Relaxed structures: CaPtO3

In CaPtO3, a fraction x of the Pt atoms was replaced by Ru. Every composition used one cell of 10 atoms with 2 of these sites, and the atoms and the lattice relaxed.

Ca2RuPtO6 (C2/m), spin-polarized, relaxed in PBEsol (VASP):
{"group": "C2/m", "cell": {"a": 9.766, "b": 3.13, "c": 7.302, "beta": 90.38}, "sites": [["Ca", "4i", 0.249, 0, 0.7556], ["O", "4i", 0.0781, 0, 0.246], ["O", "4i", 0.1251, 0.5, 0.9465], ["O", "4i", 0.1304, 0.5, 0.5442], ["Pt", "2c", 0, 0, 0.5], ["Ru", "2a", 0, 0, 0]]}
